Crystal record: Au2MoO4 (Fd-3m)

This crystal was modelled from Ag2MoO4 (Fd-3m) by replacing Ag by Au.

How was it computed?
The geometry is from HSE06 (VASP, 520 eV cutoff) under symmetry constraints. Values from r2SCAN (VASP) and the machine-learned potential PET-OMAD-S follow a separate relaxation.

Computing times, on virtual CPUs of a shared Intel Xeon server
Method | k-points | One run
HSE06 (VASP) | 3×3×3 | not given
r2SCAN (VASP) | 5×5×5 | not given
mBJ (VASP) | 5×5×5 | not given
HLE17 (VASP) | 5×5×5 | not given
PBE0 (VASP) | 3×3×3 | not given
PET-OMAD-S | n/a | under 1 s on 1 CPU
PBEsol+DMFT (w2dynamics) | 8×8×8 | 19 min on 8 CPUs
One run is the wall time to compute the 14-atom cell from scratch, at fixed geometry with those k-points, plus any analysis of its bands, orbitals and charges, which differs between methods. Semilocal runs correct the energies, forces and stresses of HSE06 (VASP) for a coarse k-mesh, and a single run's time leaves them out. DMFT's k-points and times are for primitive cells, which can have fewer atoms, and one run covers its bands and all the iterations of its loop.

A machine-learned potential finds that this structure, once disturbed, distorts and gains at least 263 meV per atom. The HSE06 k-mesh is coarse, which can put its gap about 0.05 eV off.

Where are the atoms?
The crystal is cubic (Fd-3m). Its primitive cell in extended XYZ format, in Å:
14
Lattice="0 4.7361 4.7361 4.7361 0 4.7361 4.7361 4.7361 0" pbc="T T T"
O 8.453 8.453 8.453
O 3.387 3.387 3.387
O 3.387 6.085 6.085
O 8.453 5.755 5.755
O 5.755 5.755 8.453
O 6.085 6.085 3.387
O 6.085 3.387 6.085
O 5.755 8.453 5.755
Mo 0 0 0
Mo 2.368 2.368 2.368
Au 5.92 5.92 5.92
Au 5.92 3.552 3.552
Au 3.552 3.552 5.92
Au 3.552 5.92 3.552

What does the calculation predict?
Property | HSE06 | r2SCAN | PET-OMAD-S
Band gap (eV) | 1.98 | 0.74 | n/a
Formation energy (eV/atom) | −0.724 | −0.853 | n/a
Volume per atom (Å³) | 15.18 | 14.87 | 14.48
Harmonic-mean electron mass (m_e) | n/a | 1.174 | n/a

In HSE06 the gap is direct; the valence edge is mainly Au d and O p. PBE0 typically makes a semiconductor's gap 0.5 eV too wide. The hybrid PBE0 in the program VASP disagrees on the band gap, giving 2.70 eV. Local-orbital AM05 in the program SIESTA disagrees on the harmonic-mean electron mass, giving 1.592 m_e. Dynamical mean-field theory (PBEsol+DMFT in w2dynamics; U = 3.7 eV and J = 0.53 eV on Mo d; a static U of 8 eV on O p) describes the paramagnet at 600 K. Such results depend on U and J, and a gap is typically 0.6 eV off. The paramagnet is an insulator, whose states are 3% Mo d just below the gap and 26% just above. It has a gap of about 1.0 eV and no large unscreened d moment.

What is known of its stability?
At 0 K, PBEsol in the program VASP finds it unstable, with imaginary vibration at the zone centre (down to 224i cm⁻¹).